Relaxed structures: HfZrS3O

The S and O atoms of HfZrS3O were arranged in different patterns on the sites that they share. All patterns used one cell of 12 atoms with 8 of these sites, and the atoms and the lattice relaxed.

HfZrS3O (Pm), relaxed in PBE (VASP):
{"group": "Pm", "cell": {"a": 5.762, "b": 3.6, "c": 5.77, "beta": 97.66}, "sites": [["Hf", "1b", 0.0217, 0.5, 0.0216], ["O", "1b", 0.3023, 0.5, 0.3038], ["S", "1a", 0.2225, 0, 0.8202], ["S", "1a", 0.8175, 0, 0.2198], ["S", "1b", 0.6888, 0.5, 0.6872], ["Zr", "1a", 0.4473, 0, 0.4474]]}
